Relaxed structures: SiC7

In SiC7, every Si atom was replaced by Ge, Sn or Pb. Each began in the structure of SiC7, and the atoms and the lattice relaxed within its symmetry.

SiC7 (P-6m2), unstable to distortion according to a learned potential, relaxed in PBE+D3(BJ) (VASP):
{"group": "P-6m2", "cell": {"a": 2.659, "c": 13.438}, "sites": [["C", "1b", 0, 0, 0.5], ["C", "1c", "1/3", "2/3", 0], ["C", "1d", "1/3", "2/3", 0.5], ["C", "2g", 0, 0, 0.2449], ["C", "2i", "2/3", "1/3", 0.245], ["Si", "1a", 0, 0, 0]]}

GeC7 (P-6m2), unstable to distortion according to a learned potential, relaxed in PBE+D3(BJ) (VASP):
{"group": "P-6m2", "cell": {"a": 2.724, "c": 13.536}, "sites": [["C", "1b", 0, 0, 0.5], ["C", "1c", "1/3", "2/3", 0], ["C", "1d", "1/3", "2/3", 0.5], ["C", "2g", 0, 0, 0.2469], ["C", "2i", "2/3", "1/3", 0.2469], ["Ge", "1a", 0, 0, 0]]}

PbC7 (P-6m2), unstable to distortion according to a learned potential, relaxed in PBE+D3(BJ) (VASP):
{"group": "P-6m2", "cell": {"a": 2.977, "c": 13.489}, "sites": [["C", "1b", 0, 0, 0.5], ["C", "1c", "1/3", "2/3", 0], ["C", "1d", "1/3", "2/3", 0.5], ["C", "2g", 0, 0, 0.243], ["C", "2i", "2/3", "1/3", 0.2433], ["Pb", "1a", 0, 0, 0]]}

GeC7 (P-6m2), held on the lattice of SiC7, relaxed in PBE+D3(BJ) (VASP):
{"group": "P-6m2", "cell": {"a": 2.659, "c": 13.399}, "sites": [["C", "1b", 0, 0, 0.5], ["C", "1c", "1/3", "2/3", 0], ["C", "1d", "1/3", "2/3", 0.5], ["C", "2g", 0, 0, 0.2471], ["C", "2i", "2/3", "1/3", 0.2471], ["Ge", "1a", 0, 0, 0]]}
